Relaxed structures: Ni3Ga2Sb2

A uniaxial stress strained Ni3Ga2Sb2 along [100]. Positive strain is tensile. Indices refer to the conventional cell of the ordered crystal (C2/m). The atoms and the rest of the lattice relaxed, so that the only stress is the imposed one.

Ni3Ga2Sb2 (C2/m), -1.5% uniaxial strain along [100], relaxed in PBE (VASP):
{"group": "C2/m", "cell": {"a": 12.093, "b": 3.846, "c": 5.708, "beta": 115.25}, "sites": [["Ga", "4i", 0.1005, 0.5, 0.2608], ["Ni", "2a", 0, 0, 0], ["Ni", "4i", 0.2394, 0, 0.3053], ["Sb", "4i", 0.1424, 0, 0.7851]]}

Ni3Ga2Sb2 (C2/m), +1.5% uniaxial strain along [100], relaxed in PBE (VASP):
{"group": "C2/m", "cell": {"a": 12.462, "b": 3.805, "c": 5.683, "beta": 115.3}, "sites": [["Ga", "4i", 0.1027, 0.5, 0.2608], ["Ni", "2a", 0, 0, 0], ["Ni", "4i", 0.239, 0, 0.3054], ["Sb", "4i", 0.1426, 0, 0.7869]]}

Ni3Ga2Sb2 (C2/m), +3% uniaxial strain along [100], relaxed in PBE (VASP):
{"group": "C2/m", "cell": {"a": 12.646, "b": 3.782, "c": 5.678, "beta": 115.35}, "sites": [["Ga", "4i", 0.1036, 0.5, 0.2611], ["Ni", "2a", 0, 0, 0], ["Ni", "4i", 0.239, 0, 0.3055], ["Sb", "4i", 0.1428, 0, 0.7878]]}

Ni3Ga2Sb2 (C2/m), +3% uniaxial strain along [100], other dimensions held, relaxed in PBE (VASP):
{"group": "C2/m", "cell": {"a": 12.646, "b": 3.825, "c": 5.729, "beta": 115.99}, "sites": [["Ga", "4i", 0.1047, 0.5, 0.2584], ["Ni", "2a", 0, 0, 0], ["Ni", "4i", 0.2393, 0, 0.3037], ["Sb", "4i", 0.1425, 0, 0.7879]]}
